Computed properties of KBiCl6 (R-3m)

This crystal was built from CsSbCl6 (R-3m) by replacing Sb by Bi, then replacing Cs by K.

Structure relaxed by HSE06 in the program VASP. Also run on that structure: G0W0@HSE06 (VASP). Relaxed separately: r2SCAN (VASP).

Computing times, on virtual CPUs of a shared Intel Xeon server
Method | k-points | One run
HSE06 (VASP) | 3×3×3 | 9.2 min on 2 CPUs
r2SCAN (VASP) | 4×4×4 | 2.9 min on 1 CPU
SCAN (VASP) | 4×4×4 | 3.8 min on 1 CPU
HSEsol (VASP) | 3×3×3 | 96 s on 8 CPUs
G0W0@HSE06 (VASP) | 2×2×2 | 12 min on 16 CPUs
evGW@r2SCAN (VASP) | 2×2×2 | 11 min on 16 CPUs
RPA@r2SCAN (VASP) | n/a | 1.9 h on 16 CPUs
One run is the wall time to compute the 8-atom cell from scratch, at fixed geometry with those k-points, plus any analysis of its bands, orbitals and charges, which differs between methods. Semilocal runs correct the energies, forces and stresses of HSE06 (VASP) for a coarse k-mesh, and a single run's time leaves them out. The RPA's time for a cell covers about twenty starts of its program, on the primitive cell and several k-meshes, which count as one run.

A machine-learned potential finds that this structure, once disturbed, distorts and gains at least 39 meV per atom. The G0W0@HSE06 gap is rough, as its basis and k-mesh aren't fully converged. Spin-orbit coupling is left out of the properties listed below, though the crystal holds Bi. The HSE06 k-mesh is coarse, which can put its gap about 0.05 eV off.

Property | HSE06 | G0W0@HSE06 | r2SCAN
Band gap (eV) | 1.80 | 3.43 | 0.70
Formation energy (eV/atom) | −0.893 | n/a | −1.029
Volume per atom (Å³) | 35.09 | n/a | 33.75
Harmonic-mean electron mass (m_e) | n/a | n/a | 0.550

In HSE06 the gap is indirect; the conduction edge is mainly Cl p and Bi s. evGW@r2SCAN tends to overestimate gaps. The self-consistent evGW@r2SCAN in the program VASP gives a band gap of 3.86 eV.

At 0 K, the machine-learned potential PET-OMat-S finds it unstable, with imaginary vibration at the zone centre (down to 49i cm⁻¹). The RPA's numerical error is about 5 meV per atom in a crystal with a clear gap and 15 in one without, or at times three times that, so it doesn't resolve smaller differences. In RPA@r2SCAN (VASP), at the HSE06 geometry, this crystal's formation energy from the elements is −0.969 eV/atom.

The crystal is trigonal (R-3m). Its primitive cell in extended XYZ format, in Å:
8
Lattice="3.5405 2.0441 6.4645 -3.5405 2.0441 6.4645 0 -4.0882 6.4645" pbc="T T T"
Cl 1.741 -1.005 8.256
Cl -1.741 1.005 11.138
Cl 0 2.011 8.256
Cl 0 -2.011 11.138
Cl -1.741 -1.005 8.256
Cl 1.741 1.005 11.138
Bi 0 0 9.697
K 0 0 0

Bi has 6 Cl at 2.47 Å.